Relaxed structures: Zn7S6Te

One point defect at a time was put into Zn7S6Te: S vacancy (site 1 of 6); S vacancy (site 5 of 6). The perfect cell has 42 atoms. Its lattice was held, and the atoms relaxed.

Zn7S6Te (Cm), relaxed in HSE06:
{"group": "Cm", "cell": {"a": 16.985, "b": 3.914, "c": 9.57, "beta": 111.81}, "sites": [["S", "2a", 0.0008, 0, 0.7628], ["S", "2a", 0.1423, 0, 0.1677], ["S", "2a", 0.2172, 0.5, 0.8942], ["S", "2a", 0.2933, 0, 0.6092], ["S", "2a", 0.3507, 0.5, 0.3191], ["S", "2a", 0.4244, 0, 0.0326], ["Te", "2a", 0.0706, 0.5, 0.4647], ["Zn", "2a", 0.0728, 0.5, 0.738], ["Zn", "2a", 0.1573, 0, 0.421], ["Zn", "2a", 0.2122, 0.5, 0.1371], ["Zn", "2a", 0.2843, 0, 0.8509], ["Zn", "2a", 0.3625, 0.5, 0.5752], ["Zn", "2a", 0.4149, 0, 0.2712], ["Zn", "2a", 0.4966, 0.5, 0.0063]]}

Zn7S6Te (Cm), relaxed in PBEsol:
{"group": "Cm", "cell": {"a": 16.763, "b": 3.865, "c": 9.447, "beta": 111.79}, "sites": [["S", "2a", 0.001, 0, 0.7634], ["S", "2a", 0.142, 0, 0.167], ["S", "2a", 0.2175, 0.5, 0.8941], ["S", "2a", 0.2936, 0, 0.6092], ["S", "2a", 0.3505, 0.5, 0.3193], ["S", "2a", 0.4242, 0, 0.0326], ["Te", "2a", 0.0706, 0.5, 0.4647], ["Zn", "2a", 0.0729, 0.5, 0.7387], ["Zn", "2a", 0.1578, 0, 0.4207], ["Zn", "2a", 0.212, 0.5, 0.1367], ["Zn", "2a", 0.2842, 0, 0.8504], ["Zn", "2a", 0.3628, 0.5, 0.5754], ["Zn", "2a", 0.4145, 0, 0.2711], ["Zn", "2a", 0.4963, 0.5, 0.0068]]}

Zn7S6Te (Cm), relaxed in r2SCAN:
{"group": "Cm", "cell": {"a": 16.867, "b": 3.891, "c": 9.509, "beta": 111.77}, "sites": [["S", "2a", 0.0009, 0, 0.7632], ["S", "2a", 0.1422, 0, 0.1673], ["S", "2a", 0.2174, 0.5, 0.8941], ["S", "2a", 0.2935, 0, 0.6092], ["S", "2a", 0.3504, 0.5, 0.319], ["S", "2a", 0.4243, 0, 0.0327], ["Te", "2a", 0.0707, 0.5, 0.4646], ["Zn", "2a", 0.0728, 0.5, 0.7383], ["Zn", "2a", 0.1576, 0, 0.4209], ["Zn", "2a", 0.212, 0.5, 0.1367], ["Zn", "2a", 0.2843, 0, 0.8507], ["Zn", "2a", 0.3627, 0.5, 0.5754], ["Zn", "2a", 0.4146, 0, 0.2713], ["Zn", "2a", 0.4964, 0.5, 0.0066]]}

A neutral S vacancy (site 1 of 6) in Zn7S6Te (Cm), 42-atom cell, relaxed in HSE06:
41
Lattice="-3.5656 0 8.8811 -8.4927 -5.871 -0.0098 8.4927 -5.871 0.0098" pbc="T T T"
Zn 8.222 -5.871 0.336
S 4.428 -7.804 0.931
S -4.04 -5.871 0.927
S 4.428 -3.938 0.931
Zn -5.352 -7.828 1.27
Zn 3.097 -5.871 1.311
Zn -5.352 -3.914 1.27
Zn -2.01 -10.166 2.133
S -0.9 -7.923 2.097
S -0.9 -3.819 2.097
Zn -2.01 -1.576 2.133
Zn -2.141 -5.871 2.317
S -6.359 -7.852 3.458
S 2.081 -5.871 3.481
S -6.359 -3.89 3.458
Zn 0.752 -7.821 3.775
Zn 0.752 -3.921 3.775
Zn -7.289 -5.871 4.125
Te -3.024 -9.851 4.61
Te -3.024 -1.891 4.61
Te -3.103 -5.871 4.737
Zn -4.649 -7.897 5.101
Zn 3.773 -5.871 5.138
Zn -4.649 -3.845 5.101
S 0.048 -7.855 6.059
S -8.396 -5.871 6.131
S 0.048 -3.887 6.059
Zn -1.252 -9.802 6.522
Zn -1.171 -5.871 6.49
Zn -1.252 -1.94 6.522
S -5.358 -7.859 7.343
S -5.358 -3.883 7.343
S 3.079 -5.871 7.369
Zn 1.78 -7.819 7.639
Zn 1.78 -3.923 7.639
Zn -6.61 -5.871 7.674
S -2.206 -5.871 8.594
S -2.257 -9.866 8.658
S -2.257 -1.876 8.658
Zn -3.487 -7.855 8.846
Zn -3.487 -3.887 8.846

A neutral S vacancy (site 1 of 6) in Zn7S6Te (Cm), 42-atom cell, relaxed in PBEsol:
41
Lattice="-3.5183 0 8.7673 -8.3816 -5.7975 -0.0104 8.3816 -5.7975 0.0104" pbc="T T T"
Zn 8.112 -5.797 0.349
S 4.378 -7.7 0.93
S -3.988 -5.797 0.911
S 4.378 -3.895 0.93
Zn -5.275 -7.734 1.255
Zn 3.055 -5.797 1.305
Zn -5.275 -3.861 1.255
Zn -1.95 -10.103 2.085
S -0.903 -7.841 2.069
S -0.903 -3.754 2.069
Zn -1.95 -1.492 2.085
Zn -2.108 -5.797 2.281
S -6.283 -7.761 3.405
S 2.046 -5.797 3.445
S -6.283 -3.834 3.405
Zn 0.73 -7.722 3.727
Zn 0.73 -3.873 3.727
Zn -7.2 -5.797 4.065
Te -2.976 -9.727 4.53
Te -2.976 -1.868 4.53
Te -3.06 -5.797 4.678
Zn -4.599 -7.799 5.028
Zn -4.599 -3.796 5.028
Zn 3.726 -5.797 5.077
S 0.046 -7.761 5.986
S 0.046 -3.834 5.986
S -8.291 -5.797 6.055
Zn -1.243 -9.683 6.441
Zn -1.149 -5.797 6.414
Zn -1.243 -1.912 6.441
S -5.283 -7.764 7.248
S -5.283 -3.83 7.248
S 3.049 -5.797 7.285
Zn 1.758 -7.72 7.547
Zn 1.758 -3.875 7.547
Zn -6.516 -5.797 7.568
S -2.177 -5.797 8.49
S -2.234 -9.752 8.556
S -2.234 -1.843 8.556
Zn -3.44 -7.755 8.735
Zn -3.44 -3.84 8.735

A neutral S vacancy (site 1 of 6) in Zn7S6Te (Cm), 42-atom cell, relaxed in r2SCAN:
41
Lattice="-3.539 0 8.8259 -8.4334 -5.8369 -0.0115 8.4334 -5.8369 0.0115" pbc="T T T"
Zn 8.143 -5.837 0.368
S 4.4 -7.756 0.929
S -4.012 -5.837 0.919
S 4.4 -3.917 0.929
Zn -5.313 -7.784 1.259
Zn 3.074 -5.837 1.308
Zn -5.313 -3.889 1.259
Zn -1.977 -10.141 2.106
S -0.897 -7.882 2.08
S -0.897 -3.792 2.08
Zn -1.977 -1.533 2.106
Zn -2.122 -5.837 2.298
S -6.321 -7.808 3.432
S -6.321 -3.866 3.432
S 2.064 -5.837 3.464
Zn 0.742 -7.775 3.751
Zn 0.742 -3.899 3.751
Zn -7.234 -5.837 4.104
Te -2.998 -9.792 4.572
Te -2.998 -1.882 4.572
Te -3.08 -5.837 4.707
Zn -4.622 -7.851 5.063
Zn 3.751 -5.837 5.11
Zn -4.622 -3.823 5.063
S 0.05 -7.812 6.024
S 0.05 -3.862 6.024
S -8.336 -5.837 6.096
Zn -1.246 -9.748 6.485
Zn -1.156 -5.837 6.451
Zn -1.246 -1.926 6.485
S -5.317 -7.815 7.296
S 3.063 -5.837 7.329
S -5.317 -3.859 7.296
Zn 1.77 -7.772 7.594
Zn -6.557 -5.837 7.626
Zn 1.77 -3.902 7.594
S -2.188 -5.837 8.541
S -2.246 -9.815 8.609
S -2.246 -1.858 8.609
Zn -3.458 -7.809 8.789
Zn -3.458 -3.865 8.789

A neutral S vacancy (site 5 of 6) in Zn7S6Te (Cm), 42-atom cell, relaxed in HSE06:
41
Lattice="-3.5656 0 8.8811 -8.4927 -5.871 -0.0098 8.4927 -5.871 0.0098" pbc="T T T"
Zn 0.088 -7.828 0
S -4.02 -5.899 0.929
S 4.473 -3.886 0.939
Zn -5.376 -7.828 1.269
Zn 2.956 -5.553 1.403
Zn -5.536 -4.232 1.393
Zn -2.512 -1.957 1.789
S 7.614 -5.9 2.088
S -0.879 -3.885 2.078
S -0.828 -7.828 2.163
Zn -2.118 -9.809 2.362
Zn -2.118 -5.847 2.362
S -6.36 -7.828 3.441
S 2.116 -5.852 3.522
S -6.377 -3.933 3.512
Zn -7.726 -5.91 3.751
Zn 0.767 -3.875 3.761
Zn 0.834 -7.828 3.874
Te -3.095 -1.957 4.477
Te -3.076 -9.785 4.783
Te -3.076 -5.871 4.783
Zn -4.716 -7.828 5.129
Zn 3.817 -5.917 5.174
Zn -4.676 -3.868 5.164
S -8.389 -5.883 6.031
S 0.104 -3.902 6.041
S 0.245 -7.828 6.214
Zn -1.224 -1.957 6.355
Zn -1.081 -9.744 6.47
Zn -1.081 -5.912 6.47
S -5.353 -7.828 7.4
S 3.123 -5.879 7.391
S -5.37 -3.906 7.381
Zn -6.646 -5.86 7.613
Zn 1.847 -3.926 7.623
Zn 1.831 -7.828 8.191
S -2.171 -1.957 8.524
S -2.131 -9.771 8.594
S -2.131 -5.886 8.594
Zn -11.997 -5.863 8.806
Zn -3.505 -3.922 8.816

A neutral S vacancy (site 5 of 6) in Zn7S6Te (Cm), 42-atom cell, relaxed in PBEsol:
41
Lattice="-3.5183 0 8.7673 -8.3816 -5.7975 -0.0104 8.3816 -5.7975 0.0104" pbc="T T T"
S -3.964 -5.824 0.915
S 4.418 -3.839 0.926
Zn -5.306 -7.73 1.251
Zn 2.967 -5.541 1.38
Zn -5.415 -4.121 1.37
Zn -2.523 -1.932 1.761
S -0.89 -3.814 2.046
S -0.89 -0.051 2.046
S -0.817 -7.73 2.14
Zn -2.091 -9.687 2.327
Zn -2.091 -5.773 2.327
S -6.282 -7.73 3.392
S 2.086 -5.781 3.475
S -6.295 -3.882 3.465
Zn -7.628 -5.833 3.687
Zn 0.753 -3.829 3.697
Zn 0.825 -7.73 3.83
Te -3.055 -1.932 4.41
Te -3.041 -9.667 4.726
Te -3.041 -5.793 4.726
Zn -4.666 -7.73 5.064
Zn 3.75 -5.848 5.117
Zn -4.631 -3.814 5.106
S -8.272 -5.806 5.945
S 0.11 -3.856 5.956
S 0.252 -7.73 6.147
Zn -1.198 -1.932 6.265
Zn -1.065 -9.624 6.391
Zn -1.065 -5.836 6.391
S -5.281 -7.73 7.31
S 3.077 -5.821 7.314
S -5.305 -3.841 7.303
Zn -6.556 -5.784 7.518
Zn 1.826 -3.879 7.528
Zn 1.785 -7.73 8.088
S -2.137 -1.932 8.407
S -2.097 -9.646 8.488
S -2.097 -5.814 8.488
Zn -11.825 -5.788 8.697
Zn -3.444 -3.875 8.707
Zn -3.426 -7.73 8.766

A neutral S vacancy (site 5 of 6) in Zn7S6Te (Cm), 42-atom cell, relaxed in r2SCAN:
41
Lattice="-3.539 0 8.8259 -8.4334 -5.8369 -0.0115 8.4334 -5.8369 0.0115" pbc="T T T"
S -3.99 -5.864 0.922
S 4.443 -3.864 0.933
Zn -5.339 -7.783 1.258
Zn 2.946 -5.531 1.397
Zn -5.487 -4.197 1.386
Zn -2.519 -1.946 1.766
S -0.82 -7.783 2.15
S -0.879 -3.855 2.06
S -0.879 -0.037 2.06
Zn -2.101 -9.753 2.344
Zn -2.101 -5.812 2.344
S -6.317 -7.783 3.416
S 2.098 -5.818 3.501
S -6.336 -3.91 3.49
Zn -7.675 -5.876 3.72
Zn 0.759 -3.852 3.731
Zn 0.827 -7.783 3.856
Te -3.077 -1.946 4.442
Te -3.055 -9.73 4.755
Te -3.055 -5.835 4.755
Zn -4.688 -7.783 5.098
Zn 3.783 -5.884 5.147
Zn -4.65 -3.844 5.135
S -8.324 -5.848 5.99
S 0.11 -3.88 6.001
S 0.252 -7.783 6.185
Zn -1.21 -1.946 6.309
Zn -1.068 -9.688 6.431
Zn -1.068 -5.877 6.431
S -5.332 -3.877 7.341
S -5.314 -7.783 7.356
S 3.101 -5.851 7.353
Zn -6.595 -5.824 7.567
Zn 1.839 -3.904 7.578
Zn 1.812 -7.783 8.16
S -2.109 -9.712 8.542
S -2.109 -5.853 8.542
S -2.151 -1.946 8.465
Zn -11.905 -5.828 8.748
Zn -3.448 -7.783 8.824
Zn -3.471 -3.9 8.76
